Relaxed structures: AgCNS

In AgCNS, one S atom in 8 was replaced by Sb, Te or I. All runs used one cell of 32 atoms, in which the atoms and the lattice relaxed.

Sb substituting for S in AgCNS (C2/c), 1 in 8, spin-polarized, relaxed in PBEsol:
32
Lattice="-0.0468 8.1373 -0.0032 -8.9594 0.0657 0.1426 3.8018 -4.0918 7.7608" pbc="T T T"
N -4.055 1.574 0.393
N -8.369 5.886 0.507
C -3.272 0.835 0.866
Ag -8.148 0.983 0.862
C -7.643 5.072 0.946
Ag -3.981 5.192 0.889
S -2.235 -0.26 1.537
S -6.619 3.936 1.562
S -6.948 -0.298 2.477
S -2.778 3.8 2.471
C -1.691 4.9 3.04
C -6.039 0.872 3.207
Ag -1.158 1.127 3.206
Ag -5.663 5.247 3.352
N -0.898 5.664 3.446
N -5.371 1.672 3.741
N 0.129 2.514 4.125
N -4.337 -1.579 4.369
Ag 0.554 -1.175 4.36
C 0.853 3.287 4.633
C -3.595 -0.785 4.815
Ag -4.184 2.986 4.841
S -2.573 0.334 5.446
S 1.867 4.353 5.374
Sb 1.353 0.46 6.316
S -2.989 4.413 6.338
Ag -0.992 -1.062 6.779
C -1.997 3.292 7.029
Ag 2.792 2.729 7.094
C 2.623 -0.969 7.195
N 3.364 -1.754 7.634
N -1.273 2.533 7.553

Sb substituting for S in AgCNS (C2/c), 1 in 8, spin-polarized, relaxed in r2SCAN:
32
Lattice="-0.0671 8.206 0.0067 -8.8065 0.0896 0.0095 3.8686 -4.1258 8.1251" pbc="T T T"
N -4.009 1.642 0.421
N -8.259 5.978 0.463
Ag -3.832 5.285 0.811
C -3.258 0.889 0.904
Ag -7.929 1.11 0.873
C -7.56 5.161 0.919
S -2.248 -0.212 1.599
S -6.567 4.014 1.559
S -6.7 -0.226 2.444
S -2.662 3.879 2.479
C -1.603 4.978 3.09
C -5.826 0.937 3.219
Ag -1.126 1.191 3.268
Ag -5.528 5.302 3.362
N -0.839 5.742 3.527
N -5.194 1.733 3.786
N 0.152 2.518 4.363
N -4.211 -1.601 4.507
Ag 0.62 -1.214 4.578
C 0.857 3.283 4.893
C -3.504 -0.809 4.991
Ag -4.019 3.029 5.005
S -2.527 0.315 5.678
S 1.851 4.343 5.658
Sb 1.481 0.376 6.534
S -2.769 4.46 6.516
Ag -0.962 -1.14 7.037
C -1.807 3.329 7.226
C 2.747 -1.041 7.446
Ag 2.795 2.716 7.43
N -1.116 2.554 7.753
N 3.472 -1.807 7.923

Te substituting for S in AgCNS (C2/c), 1 in 8, relaxed in PBEsol:
32
Lattice="-0.0002 8.0884 -0.0079 -8.9958 -0.0026 0.2028 3.7426 -4.0517 7.8023" pbc="T T T"
N -4.004 1.545 0.325
N -8.398 5.715 0.54
C -3.239 0.812 0.831
Ag -8.187 1.017 0.957
C -7.661 4.918 0.99
Ag -3.973 5.082 0.956
S -2.207 -0.271 1.532
S -6.634 3.793 1.62
S -7.017 -0.351 2.534
S -2.773 3.693 2.573
C -1.709 4.81 3.148
Ag -1.184 1.172 3.193
C -6.084 0.8 3.26
Ag -5.663 5.137 3.398
N -0.935 5.592 3.555
N -5.404 1.597 3.787
N 0.125 2.456 4.247
Ag 0.538 -1.208 4.338
N -4.394 -1.624 4.432
C 0.846 3.266 4.703
C -3.638 -0.833 4.857
Ag -4.18 2.886 4.888
S 1.865 4.362 5.385
S -2.604 0.295 5.46
Te 1.346 0.481 6.284
S -3.09 4.337 6.457
Ag -1.101 -1.039 6.85
Ag 2.938 2.89 7.094
C 2.546 -0.875 7.194
C -2.085 3.241 7.172
N 3.258 -1.654 7.689
N -1.351 2.502 7.709

Te substituting for S in AgCNS (C2/c), 1 in 8, relaxed in r2SCAN:
32
Lattice="-0.0184 8.2256 -0.0059 -8.7385 0.0176 0.0324 3.8013 -4.1265 8.1938" pbc="T T T"
N -3.947 1.61 0.387
N -8.222 5.854 0.467
C -3.208 0.87 0.901
Ag -7.91 1.105 0.915
C -7.516 5.057 0.944
Ag -3.768 5.238 0.854
S -2.201 -0.22 1.621
S -6.528 3.92 1.609
S -6.696 -0.278 2.465
S -2.59 3.83 2.525
C -5.78 0.875 3.2
C -1.559 4.94 3.159
Ag -1.131 1.208 3.316
Ag -5.442 5.245 3.365
N -0.818 5.717 3.61
N -5.123 1.672 3.737
N 0.158 2.474 4.5
N -4.215 -1.671 4.56
Ag 0.617 -1.268 4.623
C -3.499 -0.883 5.037
Ag -3.917 2.925 4.979
C 0.854 3.274 4.99
S -2.516 0.245 5.713
S 1.838 4.381 5.697
Te 1.534 0.406 6.514
S -2.806 4.371 6.586
Ag -1.03 -1.096 7.195
C -1.832 3.271 7.329
C 2.699 -0.966 7.447
Ag 3.017 2.984 7.43
N -1.131 2.523 7.882
N 3.377 -1.746 7.968
